Computed properties of KCu2AuO2 (Imm2)

This crystal was modelled from KLi2AuO2 (I4mm; itself made from KNa2CuO2 by substitution) by rearranging the Li and Au atoms into a pattern of space group Imm2, then replacing Li by Cu.

How was it computed?
PBE: plane-wave DFT (VASP), gave the structure
MACE-MPA-0: machine-learned potential, relaxed for itself

Computing times, on virtual CPUs of a shared server
Method | k-points | One run
PBE (VASP) | 10×10×10 | 5.9 min on 2 CPUs
MACE-MPA-0 | n/a | under 1 s on 1 CPU
One run is the wall time to compute the 6-atom cell from scratch, at fixed geometry with those k-points, plus any analysis of its bands, orbitals and charges, which differs between methods.

An atom moved by 1.2 Å as the cell relaxed, so its bonds may not be those that it was built with. The cell's proportions changed by 37% as it relaxed. A machine-learned potential finds that this structure, once disturbed, distorts and gains at least 106 meV per atom. The density of states is a broadened average over interpolated bands, and can be 20% or more from the value at the Fermi level itself. The orbitals' densities at the program's own Fermi level add up to more than the PBE density of states. Two such values in three are over 10% too low, and some by half.

Where are the atoms?
The crystal is orthorhombic (Imm2). Its primitive cell in extended XYZ format, in Å:
6
Lattice="-3.1411 0 3.141 2.6405 0 2.6406 0.2503 7.1214 -2.8908" pbc="T T T"
Cu 1.32 2.566 1.32
Cu 0 0.752 0
Au -1.571 1.887 1.57
O -0.25 6.142 2.891
O 0 2.781 0
K 0 5.742 0

What does the calculation predict?
Formation energy (eV/atom): PBE gives −0.395, MACE-MPA-0 gives −0.476
Volume per atom (Å³): PBE gives 19.69, MACE-MPA-0 gives 19.17
Density of states at E_F (states/eV per atom): PBE gives 0.16

It has no band gap in PBE, and the states at the Fermi level are mainly O p and Cu d. Local-orbital vdW-DF-C09 in the program SIESTA has no result, as it relaxes the crystal to another structure.

What is known of its stability?
At 0 K, MACE-MPA-0 finds it unstable, with imaginary vibration at the zone centre (down to 66i cm⁻¹).